Relaxed structures: Pb5SnSe6

One point defect at a time was put into Pb5SnSe6: Se vacancy (site 2 of 3); Pb vacancy (site 1 of 3); Pb vacancy (site 2 of 3). The perfect cell has 36 atoms. Its lattice was held, and the atoms relaxed.

Pb5SnSe6 (P-3m1), relaxed in r2SCAN (VASP):
{"group": "P-3m1", "cell": {"a": 4.35, "c": 21.338}, "sites": [["Pb", "1a", 0, 0, 0], ["Pb", "2d", "1/3", "2/3", 0.3361], ["Pb", "2d", "1/3", "2/3", 0.832], ["Se", "2c", 0, 0, 0.2521], ["Se", "2d", "1/3", "2/3", 0.084], ["Se", "2d", "1/3", "2/3", 0.5794], ["Sn", "1b", 0, 0, 0.5]]}

A neutral Se vacancy (site 2 of 3) in Pb5SnSe6 (P-3m1), 36-atom cell, relaxed in r2SCAN (VASP):
{"group": "P31m", "cell": {"a": 7.534, "c": 21.338}, "sites": [["Pb", "1a", 0, 0, 0.3332], ["Pb", "1a", 0, 0, 0.8351], ["Pb", "2b", "1/3", "2/3", 0.335], ["Pb", "2b", "1/3", "2/3", 0.8332], ["Pb", "3c", 0, 0.3247, 0.0032], ["Pb", "3c", 0, 0.6655, 0.6646], ["Pb", "3c", 0, 0.6746, 0.1649], ["Se", "1a", 0, 0, 0.5792], ["Se", "2b", "1/3", "2/3", 0.084], ["Se", "2b", "1/3", "2/3", 0.5793], ["Se", "3c", 0, 0.3312, 0.7494], ["Se", "3c", 0, 0.3397, 0.2486], ["Se", "3c", 0, 0.6609, 0.9194], ["Se", "3c", 0, 0.6693, 0.419], ["Sn", "3c", 0, 0.333, 0.4995]]}

A neutral Se vacancy (site 2 of 3) in Pb5SnSe6 (P-3m1), 36-atom cell, relaxed in PBEsol (VASP):
{"group": "P31m", "cell": {"a": 7.438, "c": 21.076}, "sites": [["Pb", "1a", 0, 0, 0.3329], ["Pb", "1a", 0, 0, 0.8353], ["Pb", "2b", "1/3", "2/3", 0.3356], ["Pb", "2b", "1/3", "2/3", 0.8325], ["Pb", "3c", 0, 0.3254, 0.003], ["Pb", "3c", 0, 0.6651, 0.6643], ["Pb", "3c", 0, 0.6748, 0.165], ["Se", "1a", 0, 0, 0.5793], ["Se", "2b", "1/3", "2/3", 0.0841], ["Se", "2b", "1/3", "2/3", 0.5791], ["Se", "3c", 0, 0.3293, 0.7492], ["Se", "3c", 0, 0.3418, 0.2487], ["Se", "3c", 0, 0.6585, 0.9194], ["Se", "3c", 0, 0.6707, 0.4193], ["Sn", "3c", 0, 0.3335, 0.4995]]}

A neutral Pb vacancy (site 1 of 3) in Pb5SnSe6 (P-3m1), 36-atom cell, relaxed in r2SCAN (VASP):
{"group": "P31m", "cell": {"a": 7.534, "c": 21.338}, "sites": [["Pb", "1a", 0, 0, 0.8331], ["Pb", "2b", "1/3", "2/3", 0.335], ["Pb", "2b", "1/3", "2/3", 0.8347], ["Pb", "3c", 0, 0.3325, 0.0043], ["Pb", "3c", 0, 0.6673, 0.1747], ["Pb", "3c", 0, 0.6699, 0.6643], ["Se", "1a", 0, 0, 0.0797], ["Se", "1a", 0, 0, 0.5817], ["Se", "2b", "1/3", "2/3", 0.0836], ["Se", "2b", "1/3", "2/3", 0.5714], ["Se", "3c", 0, 0.3292, 0.7438], ["Se", "3c", 0, 0.3429, 0.2519], ["Se", "3c", 0, 0.6459, 0.4251], ["Se", "3c", 0, 0.6655, 0.9126], ["Sn", "3c", 0, 0.3349, 0.4966]]}

A neutral Pb vacancy (site 1 of 3) in Pb5SnSe6 (P-3m1), 36-atom cell, relaxed in PBEsol (VASP):
{"group": "P31m", "cell": {"a": 7.438, "c": 21.076}, "sites": [["Pb", "1a", 0, 0, 0.8328], ["Pb", "2b", "1/3", "2/3", 0.3345], ["Pb", "2b", "1/3", "2/3", 0.8333], ["Pb", "3c", 0, 0.3329, 0.0032], ["Pb", "3c", 0, 0.6663, 0.6634], ["Pb", "3c", 0, 0.668, 0.1735], ["Se", "1a", 0, 0, 0.081], ["Se", "1a", 0, 0, 0.5807], ["Se", "2b", "1/3", "2/3", 0.0845], ["Se", "2b", "1/3", "2/3", 0.5736], ["Se", "3c", 0, 0.3305, 0.7452], ["Se", "3c", 0, 0.3413, 0.2524], ["Se", "3c", 0, 0.651, 0.4248], ["Se", "3c", 0, 0.6662, 0.9137], ["Sn", "3c", 0, 0.3311, 0.4964]]}

A neutral Pb vacancy (site 1 of 3) in Pb5SnSe6 (P-3m1), 36-atom cell, relaxed in SG4 (VASP):
{"group": "P31m", "cell": {"a": 7.415, "c": 21.014}, "sites": [["Pb", "1a", 0, 0, 0.8327], ["Pb", "2b", "1/3", "2/3", 0.3345], ["Pb", "2b", "1/3", "2/3", 0.8329], ["Pb", "3c", 0, 0.3327, 0.0031], ["Pb", "3c", 0, 0.6658, 0.6629], ["Pb", "3c", 0, 0.6673, 0.1734], ["Se", "1a", 0, 0, 0.0814], ["Se", "1a", 0, 0, 0.5803], ["Se", "2b", "1/3", "2/3", 0.0849], ["Se", "2b", "1/3", "2/3", 0.5732], ["Se", "3c", 0, 0.3303, 0.7451], ["Se", "3c", 0, 0.3402, 0.2529], ["Se", "3c", 0, 0.6516, 0.4251], ["Se", "3c", 0, 0.6662, 0.9139], ["Sn", "3c", 0, 0.3307, 0.4963]]}

A neutral Pb vacancy (site 2 of 3) in Pb5SnSe6 (P-3m1), 36-atom cell, spin-polarized, relaxed in r2SCAN (VASP):
{"group": "P31m", "cell": {"a": 7.534, "c": 21.338}, "sites": [["Pb", "1a", 0, 0, 0.6646], ["Pb", "2b", "1/3", "2/3", 0.1682], ["Pb", "2b", "1/3", "2/3", 0.665], ["Pb", "3c", 0, 0.3327, 0.8356], ["Pb", "3c", 0, 0.3343, 0.3307], ["Pb", "3c", 0, 0.6676, 0.0069], ["Se", "1a", 0, 0, 0.4289], ["Se", "1a", 0, 0, 0.91], ["Se", "2b", "1/3", "2/3", 0.423], ["Se", "2b", "1/3", "2/3", 0.9142], ["Se", "3c", 0, 0.3285, 0.5754], ["Se", "3c", 0, 0.3443, 0.0834], ["Se", "3c", 0, 0.6564, 0.2552], ["Se", "3c", 0, 0.6647, 0.7433], ["Sn", "3c", 0, 0.668, 0.4986]]}

A neutral Pb vacancy (site 2 of 3) in Pb5SnSe6 (P-3m1), 36-atom cell, spin-polarized, relaxed in PBEsol (VASP):
{"group": "P31m", "cell": {"a": 7.438, "c": 21.076}, "sites": [["Pb", "1a", 0, 0, 0.6644], ["Pb", "2b", "1/3", "2/3", 0.1679], ["Pb", "2b", "1/3", "2/3", 0.6642], ["Pb", "3c", 0, 0.3324, 0.331], ["Pb", "3c", 0, 0.3328, 0.8349], ["Pb", "3c", 0, 0.6682, 0.006], ["Se", "1a", 0, 0, 0.4266], ["Se", "1a", 0, 0, 0.9115], ["Se", "2b", "1/3", "2/3", 0.4223], ["Se", "2b", "1/3", "2/3", 0.9151], ["Se", "3c", 0, 0.3308, 0.5767], ["Se", "3c", 0, 0.3425, 0.0839], ["Se", "3c", 0, 0.6578, 0.2545], ["Se", "3c", 0, 0.6656, 0.7448], ["Sn", "3c", 0, 0.667, 0.4983]]}
